Computed properties of HfWO5 (Pc)

HfWO5 was derived from SnWO5 (Pc; itself made from V2O5 by substitution) by replacing Sn by Hf.

Method
PBE: plane-wave DFT (VASP), gave the structure
PET-MAD-S 1.6: machine-learned potential, relaxed for itself

Computing times, on virtual CPUs of a shared server
Method | k-points | One run
PBE (VASP) | 8×8×3 | 3.2 min on 4 CPUs
PET-MAD-S 1.6 | n/a | under 1 s on 1 CPU
One run is the wall time to compute the 14-atom cell from scratch, at fixed geometry with those k-points, plus any analysis of its bands, orbitals and charges, which differs between methods.

Spin-orbit coupling is left out of the properties listed below, though the crystal holds W.

Properties
Property | PBE | PET-MAD-S 1.6
Band gap (eV) | 0.94 | n/a
Formation energy (eV/atom) | −2.656 | n/a
Volume per atom (Å³) | 14.20 | 13.64
Bulk modulus (GPa) | n/a | 96

In PBE the gap is indirect; the valence edge is mainly O p; the conduction edge is mainly W d and O p.

Stability
At 0 K, PET-MAD-S 1.6 finds no imaginary vibration in a supercell of 56 atoms.

Structure
The crystal is monoclinic, Pc (No. 7), with a = 3.890 Å, b = 3.893 Å, c = 13.340 Å, β = 100.2°. Its sites are O 2a (0.131, 0.012, 0.0088), 2a (0.237, 0.523, 0.1484), 2a (0.803, 0.497, 0.3766), 2a (0.746, 0.020, 0.1691), 2a (0.313, 0.003, 0.2964); Hf 2a (0.864, 0.003, 0.8559); W 2a (0.256, 0.063, 0.1448).